Relaxed structures: Nb2CN

Films of Nb2CN with (10-10) faces were cut to different thicknesses. Each has the bulk's composition, and bare surfaces. Indices refer to the conventional cell of the ordered crystal (R-3m). On the cubic axes of the simpler crystal in which C and N aren't told apart, (10-10) is of the type {211}. The in-plane lattice was held at the bulk's, and all atoms relaxed.

The (10-10) surface of Nb2CN (R-3m), 3.6 Å film, relaxed in PBEsol (GPAW):
16
Lattice="3.1244 0 0 0 15.3101 0 0 0 15.709" pbc="T T F"
Nb 1.562 8.053 6.737
C 0 2.331 6.77
N 0 9.61 6.81
Nb 1.562 0.865 6.927
N 1.562 6.009 6.884
C 1.562 13.698 7.031
Nb 1.562 3.929 7.302
Nb 1.562 11.53 7.4
Nb 0 13.987 8.309
Nb 0 6.278 8.407
C 0 11.818 8.678
N 0 4.197 8.825
Nb 0 9.342 8.782
N 1.562 0.597 8.899
C 1.562 7.875 8.939
Nb 0 2.154 8.972

The (10-10) surface of Nb2CN (R-3m), 4.5 Å film, relaxed in PBEsol (GPAW):
20
Lattice="3.1244 0 0 0 15.3101 0 0 0 16.612" pbc="T T F"
N 1.562 5.301 6.537
Nb 1.562 1.182 6.731
C 1.562 12.671 6.73
Nb 1.562 9.023 6.847
Nb 0 6.317 7.192
C 0 2.477 7.302
Nb 0 13.797 7.331
N 0 10.139 7.615
Nb 1.562 3.82 8.13
N 1.562 0 8.306
C 1.562 7.655 8.306
Nb 1.562 11.491 8.482
N 0 5.171 8.997
Nb 0 1.513 9.281
C 0 12.833 9.31
Nb 0 8.994 9.42
Nb 1.562 6.287 9.765
C 1.562 2.639 9.882
Nb 1.562 14.128 9.881
N 1.562 10.009 10.075

The (10-10) surface of Nb2CN (R-3m), 5.4 Å film, relaxed in PBEsol (GPAW):
24
Lattice="3.1244 0 0 0 15.3101 0 0 0 17.5151" pbc="T T F"
C 1.562 12.849 6.577
N 1.562 5.283 6.67
Nb 1.562 1.252 6.795
Nb 1.562 8.918 6.824
C 0 2.501 7.289
N 0 10.12 7.329
Nb 0 6.175 7.426
Nb 0 13.818 7.365
Nb 1.562 11.424 8.138
Nb 1.562 3.755 8.197
N 1.562 0.027 8.345
C 1.562 7.668 8.377
C 0 12.746 9.138
N 0 5.077 9.17
Nb 0 1.348 9.318
Nb 0 8.989 9.377
Nb 1.562 14.238 10.089
C 1.562 2.603 10.226
Nb 1.562 6.595 10.15
N 1.562 10.293 10.186
Nb 0 3.852 10.72
Nb 0 11.496 10.691
N 0 15.13 10.845
C 0 7.564 10.938
